Computed properties of WGaSe4 (C2/m)

WGaSe4 was built from WAlO4 (C2/m) by replacing O by Se, then replacing Al by Ga.

Structure relaxed by r2SCAN in the program VASP. Relaxed separately: PBEsol (VASP), the machine-learned potential PET-OMat-S+D3(BJ) and revTPSS (VASP).

Computing times, on virtual CPUs of a shared Intel Xeon server
Method | k-points | One run
r2SCAN (VASP) | 4×4×4 | not given
r2SCAN (GPAW) | 4×4×4 | 2.4 min on 6 CPUs
PBEsol (VASP) | 4×4×4 | not given
revTPSS (VASP) | 4×4×4 | not given
HSE06 (VASP) | 2×2×2 | not given
PET-OMat-S+D3(BJ) | n/a | under 1 s on 1 CPU
One run is the wall time to compute the 12-atom cell from scratch, at fixed geometry with those k-points, plus any analysis of its bands, orbitals and charges, which differs between methods.

Property | Method and value
Formation energy (eV/atom) | r2SCAN gives −0.373, PBEsol gives −0.317, PET-OMat-S+D3(BJ) gives −0.308
Volume per atom (Å³) | r2SCAN gives 21.97, PBEsol gives 21.08, PET-OMat-S+D3(BJ) gives 21.22, revTPSS gives 21.43
Bulk modulus (GPa) | r2SCAN gives 57, PBEsol gives 66, PET-OMat-S+D3(BJ) gives 62
Shear modulus (GPa) | r2SCAN gives 28, PBEsol gives 28, PET-OMat-S+D3(BJ) gives 25
Debye temperature from elasticity (K) | r2SCAN gives 234, PBEsol gives 233, PET-OMat-S+D3(BJ) gives 220

It has no band gap in r2SCAN.

At 0 K, PBEsol finds no imaginary vibration at the zone centre.

The crystal is monoclinic (C2/m). Its primitive cell in fractional coordinates:
a, b, c = 6.762, 6.762, 6.505 Å; α, β, γ = 96.9°, 96.9°, 63.57°
Se 0.1139 0.1139 0.8814
Se 0.8861 0.8861 0.1186
Se 0.3542 0.3542 0.1333
Se 0.6458 0.6458 0.8667
Se 0.8517 0.3882 0.3533
Se 0.1483 0.6118 0.6467
Se 0.6118 0.1483 0.6467
Se 0.3882 0.8517 0.3533
Ga 0.2105 0.2105 0.5674
Ga 0.7895 0.7895 0.4326
W 0.6971 0.3029 0
W 0.3029 0.6971 0

Ga has 5 Se at 2.46 to 2.55 Å.